Relaxed structures: TaMo5N6

Biaxial strain was applied to TaMo5N6 in the (001) plane. Positive strain is tensile. Indices refer to the conventional cell of the ordered crystal (C2/m). On the hexagonal axes of the simpler crystal in which Mo and Ta aren't told apart, (001) is of the type {0001}. The atoms and the rest of the lattice relaxed, so that the only stress is the imposed one.

TaMo5N6 (C2/m), +1% biaxial strain in the (001) plane, relaxed in LDA (Quantum ESPRESSO):
{"group": "C2/m", "cell": {"a": 14.822, "b": 2.858, "c": 5.605, "beta": 90.04}, "sites": [["Mo", "2c", 0, 0, 0.5], ["Mo", "4i", 0.1671, 0.5, 0.5002], ["Mo", "4i", 0.1702, 0.5, 0.9998], ["N", "4i", 0.0556, 0.5, 0.751], ["N", "4i", 0.1114, 0, 0.2484], ["N", "4i", 0.2218, 0, 0.7461], ["Ta", "2a", 0, 0, 0]]}

TaMo5N6 (C2/m), +2% biaxial strain in the (001) plane, relaxed in LDA (Quantum ESPRESSO):
{"group": "C2/m", "cell": {"a": 14.969, "b": 2.887, "c": 5.575, "beta": 90.05}, "sites": [["Mo", "2c", 0, 0, 0.5], ["Mo", "4i", 0.1671, 0.5, 0.5001], ["Mo", "4i", 0.1704, 0.5, 0.9997], ["N", "4i", 0.0555, 0.5, 0.7516], ["N", "4i", 0.1114, 0, 0.2481], ["N", "4i", 0.2217, 0, 0.7459], ["Ta", "2a", 0, 0, 0]]}

TaMo5N6 (C2/m), +3% biaxial strain in the (001) plane, relaxed in LDA (Quantum ESPRESSO):
{"group": "C2/m", "cell": {"a": 15.116, "b": 2.915, "c": 5.545, "beta": 90.07}, "sites": [["Mo", "2c", 0, 0, 0.5], ["Mo", "4i", 0.1671, 0.5, 0.5], ["Mo", "4i", 0.1707, 0.5, 0.9996], ["N", "4i", 0.0555, 0.5, 0.7522], ["N", "4i", 0.1113, 0, 0.2478], ["N", "4i", 0.2217, 0, 0.7456], ["Ta", "2a", 0, 0, 0]]}

TaMo5N6 (C2/m), +3% biaxial strain in the (001) plane, other dimensions held, relaxed in LDA (Quantum ESPRESSO):
{"group": "C2/m", "cell": {"a": 15.116, "b": 2.915, "c": 5.634, "beta": 90.03}, "sites": [["Mo", "2c", 0, 0, 0.5], ["Mo", "4i", 0.1672, 0.5, 0.5003], ["Mo", "4i", 0.1707, 0.5, 0.9999], ["N", "4i", 0.0553, 0.5, 0.7522], ["N", "4i", 0.1113, 0, 0.2478], ["N", "4i", 0.2218, 0, 0.7457], ["Ta", "2a", 0, 0, 0]]}
